Relaxed structures: Sn3Si13

In Sn3Si13, one Sn atom in 6 (site 2 of 3) was replaced by Ga, Pb or Bi. All runs used one cell of 32 atoms, in which the atoms and the lattice relaxed.

Sn3Si13 (Pm), relaxed in r2SCAN:
{"group": "Pm", "cell": {"a": 6.918, "b": 3.976, "c": 13.129, "beta": 90.23}, "sites": [["Si", "1a", 0.1672, 0, 0.2798], ["Si", "1a", 0.1694, 0, 0.4675], ["Si", "1a", 0.1714, 0, 0.9685], ["Si", "1a", 0.1859, 0, 0.7885], ["Si", "1a", 0.8389, 0, 0.0238], ["Si", "1a", 0.8564, 0, 0.5325], ["Si", "1a", 0.8572, 0, 0.204], ["Si", "1b", 0.3119, 0.5, 0.2129], ["Si", "1b", 0.314, 0.5, 0.5378], ["Si", "1b", 0.3283, 0.5, 0.7224], ["Si", "1b", 0.3284, 0.5, 0.0317], ["Si", "1b", 0.6435, 0.5, 0.7911], ["Si", "1b", 0.6616, 0.5, 0.9722], ["Sn", "1a", 0.8357, 0, 0.7266], ["Sn", "1b", 0.6638, 0.5, 0.4746], ["Sn", "1b", 0.6663, 0.5, 0.2662]]}

Sn3Si13 (Pm), relaxed in PBEsol:
{"group": "Pm", "cell": {"a": 6.923, "b": 3.95, "c": 13.066, "beta": 90.26}, "sites": [["Si", "1a", 0.1675, 0, 0.2805], ["Si", "1a", 0.1696, 0, 0.4674], ["Si", "1a", 0.1706, 0, 0.9686], ["Si", "1a", 0.1862, 0, 0.7886], ["Si", "1a", 0.8408, 0, 0.0233], ["Si", "1a", 0.8573, 0, 0.5325], ["Si", "1a", 0.8604, 0, 0.2035], ["Si", "1b", 0.3101, 0.5, 0.2128], ["Si", "1b", 0.3141, 0.5, 0.5379], ["Si", "1b", 0.3275, 0.5, 0.0314], ["Si", "1b", 0.3287, 0.5, 0.7222], ["Si", "1b", 0.6419, 0.5, 0.7923], ["Si", "1b", 0.6609, 0.5, 0.974], ["Sn", "1a", 0.8367, 0, 0.727], ["Sn", "1b", 0.6625, 0.5, 0.4736], ["Sn", "1b", 0.665, 0.5, 0.2643]]}

Ga substituting for Sn (site 2 of 3) in Sn3Si13 (Pm), 1 in 6, relaxed in r2SCAN:
32
Lattice="0 -7.8324 0 -6.914 3.9162 0.0168 0.0318 -3.9162 -13.1104" pbc="T T T"
Si -1.075 -7.826 -12.783
Si -1.075 -3.923 -12.783
Si -4.605 -5.874 -12.674
Si -4.612 -1.958 -12.674
Si -0.964 -7.795 -10.427
Si -0.964 -3.953 -10.427
Si -4.705 -5.874 -10.304
Si -4.732 -1.958 -10.305
Sn -2.29 -1.958 -9.592
Sn -2.306 -5.874 -9.425
Si -5.739 -3.922 -9.417
Si -5.739 0.006 -9.417
Si -5.737 -3.926 -6.966
Si -5.737 0.009 -6.966
Ga -2.372 -5.874 -6.853
Sn -2.289 -1.958 -6.86
Si -1.018 -7.707 -6.182
Si -1.018 -4.042 -6.182
Si -4.643 -5.874 -6.083
Si -4.72 -1.958 -6.065
Si -4.624 -5.874 -3.665
Si -4.63 -1.958 -3.652
Sn -1.101 -7.821 -3.644
Sn -1.101 -3.927 -3.644
Si -5.617 -3.92 -2.76
Si -5.617 0.004 -2.76
Si -2.468 -5.874 -2.713
Si -2.458 -1.958 -2.744
Si -5.731 -3.915 -0.405
Si -2.348 -1.958 -0.372
Si -5.731 -0.001 -0.405
Si -2.347 -5.874 -0.348

Ga substituting for Sn (site 2 of 3) in Sn3Si13 (Pm), 1 in 6, relaxed in PBEsol:
32
Lattice="0 -7.8075 0 -6.8979 3.9038 0.0177 0.0336 -3.9038 -13.065" pbc="T T T"
Si -1.07 -7.801 -12.746
Si -1.07 -3.911 -12.746
Si -4.592 -5.856 -12.629
Si -4.6 -1.952 -12.626
Si -0.954 -7.767 -10.394
Si -0.954 -3.944 -10.394
Si -4.694 -5.856 -10.267
Si -4.721 -1.952 -10.263
Sn -2.28 -1.952 -9.561
Sn -2.3 -5.856 -9.391
Si -5.722 -3.91 -9.378
Si -5.722 0.007 -9.378
Si -5.723 -3.912 -6.943
Si -5.723 0.008 -6.943
Ga -2.384 -5.856 -6.827
Sn -2.275 -1.952 -6.83
Si -1.014 -7.67 -6.164
Si -1.014 -4.041 -6.164
Si -4.644 -5.856 -6.061
Si -4.706 -1.952 -6.048
Si -4.616 -5.856 -3.656
Sn -1.094 -7.795 -3.629
Sn -1.094 -3.916 -3.629
Si -4.621 -1.952 -3.646
Si -2.467 -5.856 -2.7
Si -5.598 -3.907 -2.75
Si -2.455 -1.952 -2.736
Si -5.598 0.003 -2.75
Si -5.716 -3.903 -0.401
Si -2.345 -1.952 -0.368
Si -5.716 -0.001 -0.401
Si -2.345 -5.856 -0.338

Pb substituting for Sn (site 2 of 3) in Sn3Si13 (Pm), 1 in 6, relaxed in r2SCAN:
32
Lattice="0 -7.9619 0 -6.9321 3.9809 0.0147 0.0278 -3.9809 -13.1461" pbc="T T T"
Si -1.087 -7.966 -12.835
Si -1.087 -3.977 -12.835
Si -4.631 -5.971 -12.722
Si -4.627 -1.99 -12.72
Si -0.962 -7.972 -10.469
Si -0.962 -3.971 -10.469
Si -4.754 -5.971 -10.342
Si -4.748 -1.99 -10.337
Sn -2.291 -5.971 -9.698
Sn -2.294 -1.99 -9.638
Si -5.752 -3.981 -9.454
Si -5.752 0 -9.454
Si -5.743 -3.979 -6.985
Si -5.743 -0.002 -6.985
Pb -2.33 -5.971 -6.919
Sn -2.31 -1.99 -6.899
Si -0.966 -7.983 -6.129
Si -4.782 -5.971 -6.051
Si -0.966 -3.96 -6.129
Si -4.736 -1.99 -6.062
Sn -1.129 -7.964 -3.584
Si -4.654 -5.971 -3.634
Sn -1.129 -3.978 -3.584
Si -4.647 -1.99 -3.636
Si -5.637 -3.98 -2.764
Si -5.637 -0.001 -2.764
Si -2.467 -5.971 -2.747
Si -2.466 -1.99 -2.734
Si -2.346 -5.971 -0.366
Si -5.742 -3.981 -0.402
Si -2.345 -1.99 -0.355
Si -5.742 0 -0.402

Pb substituting for Sn (site 2 of 3) in Sn3Si13 (Pm), 1 in 6, relaxed in PBEsol:
32
Lattice="0 -7.9124 0 -6.9339 3.9562 0.0158 0.03 -3.9562 -13.0835" pbc="T T T"
Si -1.072 -7.918 -12.781
Si -1.072 -3.95 -12.781
Si -4.64 -5.934 -12.664
Si -4.631 -1.978 -12.662
Si -0.938 -7.929 -10.425
Si -0.938 -3.94 -10.425
Si -4.769 -5.934 -10.293
Si -4.76 -1.978 -10.288
Sn -2.297 -5.934 -9.693
Sn -2.304 -1.978 -9.61
Si -5.75 -3.956 -9.398
Si -5.75 0 -9.398
Si -5.743 -3.953 -6.953
Si -5.743 -0.003 -6.953
Pb -2.344 -5.934 -6.913
Sn -2.319 -1.978 -6.875
Si -0.959 -7.93 -6.097
Si -0.959 -3.939 -6.097
Si -4.785 -5.934 -6.019
Si -4.736 -1.978 -6.029
Sn -1.121 -7.916 -3.559
Si -4.652 -5.934 -3.617
Sn -1.121 -3.953 -3.559
Si -4.643 -1.978 -3.618
Si -2.476 -5.934 -2.721
Si -5.634 -3.954 -2.748
Si -2.475 -1.978 -2.701
Si -5.634 -0.002 -2.748
Si -5.749 -3.956 -0.397
Si -5.749 0 -0.397
Si -2.349 -5.934 -0.344
Si -2.351 -1.978 -0.322

Bi substituting for Sn (site 2 of 3) in Sn3Si13 (Pm), 1 in 6, relaxed in r2SCAN:
32
Lattice="0 -7.9349 0 -6.9835 3.9675 0.0215 0.0412 -3.9675 -13.1079" pbc="T T T"
Si -1.074 -7.941 -12.816
Si -1.074 -3.961 -12.816
Si -4.644 -5.951 -12.682
Si -4.644 -1.984 -12.693
Si -0.929 -7.966 -10.451
Si -0.929 -3.936 -10.451
Si -4.78 -5.951 -10.302
Si -4.77 -1.984 -10.314
Sn -2.282 -5.951 -9.757
Sn -2.307 -1.984 -9.636
Si -5.778 -3.965 -9.43
Si -5.778 -0.002 -9.43
Si -5.779 -3.95 -6.975
Si -5.779 -0.017 -6.975
Bi -2.342 -5.951 -6.901
Sn -2.341 -1.984 -6.901
Si -0.935 -7.998 -6.082
Si -0.935 -3.905 -6.082
Si -4.884 -5.951 -6.01
Si -4.761 -1.984 -6.027
Si -4.703 -5.951 -3.602
Si -4.676 -1.984 -3.607
Sn -1.135 -7.935 -3.533
Sn -1.135 -3.967 -3.533
Si -2.509 -5.951 -2.736
Si -5.679 -3.96 -2.74
Si -2.498 -1.984 -2.711
Si -5.679 -0.008 -2.74
Si -2.375 -5.951 -0.355
Si -5.786 -3.964 -0.381
Si -5.786 -0.003 -0.381
Si -2.37 -1.984 -0.333

Bi substituting for Sn (site 2 of 3) in Sn3Si13 (Pm), 1 in 6, relaxed in PBEsol:
32
Lattice="0 -7.915 0 -6.9668 3.9575 0.0206 0.0396 -3.9575 -13.0448" pbc="T T T"
Si -1.071 -7.922 -12.768
Si -1.071 -3.951 -12.768
Si -4.637 -5.936 -12.62
Si -4.634 -1.979 -12.634
Si -0.917 -7.95 -10.409
Si -0.917 -3.923 -10.409
Si -4.768 -1.979 -10.265
Si -4.777 -5.936 -10.249
Sn -2.278 -5.936 -9.73
Sn -2.307 -1.979 -9.6
Si -5.762 -3.954 -9.381
Si -5.762 -0.003 -9.381
Bi -2.334 -5.936 -6.872
Si -5.762 -3.939 -6.946
Sn -2.345 -1.979 -6.87
Si -5.762 -0.019 -6.946
Si -0.93 -7.984 -6.045
Si -4.873 -5.936 -5.987
Si -0.93 -3.888 -6.045
Si -4.758 -1.979 -5.999
Si -4.696 -5.936 -3.591
Si -4.668 -1.979 -3.595
Sn -1.13 -7.916 -3.501
Sn -1.13 -3.957 -3.501
Si -2.516 -5.936 -2.719
Si -5.658 -3.949 -2.727
Si -2.503 -1.979 -2.689
Si -5.658 -0.008 -2.727
Si -5.768 -3.954 -0.375
Si -5.768 -0.003 -0.375
Si -2.374 -5.936 -0.347
Si -2.371 -1.979 -0.316
